Relaxed structures: BaSrRu2O6

In BaSrRu2O6, every Sr atom was replaced by Ca, Sn or Pb. Each began in the structure of BaSrRu2O6, and the atoms and the lattice relaxed within its symmetry.

BaCaRu2O6 (Imm2), held on the lattice of BaSrRu2O6, spin-polarized, relaxed in PBE:
{"group": "Imm2", "cell": {"a": 5.646, "b": 7.979, "c": 5.691}, "sites": [["Ba", "2b", 0, 0.5, 0.9996], ["Ca", "2a", 0, 0, 0.9795], ["O", "2a", 0, 0, 0.4089], ["O", "2b", 0, 0.5, 0.5475], ["O", "8e", 0.2342, 0.2106, 0.7672], ["Ru", "4d", 0, 0.2501, 0.4978]]}
